Relaxed structures: MgMnF4

A uniaxial stress strained MgMnF4 along [010]. Positive strain is tensile. Indices refer to the conventional cell of the ordered crystal (Cmmm). On the tetragonal axes of the simpler crystal in which Mg and Mn aren't told apart, [010] is of the type <110>. The atoms and the rest of the lattice relaxed, so that the only stress is the imposed one.

MgMnF4 (Cmmm), +1% uniaxial strain along [010], spin-polarized, relaxed in PBE (GPAW):
{"group": "Cmmm", "cell": {"a": 6.849, "b": 6.934, "c": 3.195}, "sites": [["F", "4g", 0.2065, 0.5, 0], ["F", "4j", 0, 0.1869, 0.5], ["Mg", "2a", 0, 0, 0], ["Mn", "2c", 0, 0.5, 0.5]]}

MgMnF4 (Cmmm), +2% uniaxial strain along [010], spin-polarized, relaxed in PBE (GPAW):
{"group": "Cmmm", "cell": {"a": 6.85, "b": 7.003, "c": 3.185}, "sites": [["F", "4g", 0.2062, 0.5, 0], ["F", "4j", 0, 0.1866, 0.5], ["Mg", "2a", 0, 0, 0], ["Mn", "2c", 0, 0.5, 0.5]]}

MgMnF4 (Cmmm), +3% uniaxial strain along [010], spin-polarized, relaxed in PBE (GPAW):
{"group": "Cmmm", "cell": {"a": 6.851, "b": 7.072, "c": 3.177}, "sites": [["F", "4g", 0.2059, 0.5, 0], ["F", "4j", 0, 0.186, 0.5], ["Mg", "2a", 0, 0, 0], ["Mn", "2c", 0, 0.5, 0.5]]}

MgMnF4 (Cmmm), +3% uniaxial strain along [010], other dimensions held, spin-polarized, relaxed in PBE (GPAW):
{"group": "Cmmm", "cell": {"a": 6.848, "b": 7.072, "c": 3.205}, "sites": [["F", "4g", 0.2052, 0.5, 0], ["F", "4j", 0, 0.1858, 0.5], ["Mg", "2a", 0, 0, 0], ["Mn", "2c", 0, 0.5, 0.5]]}
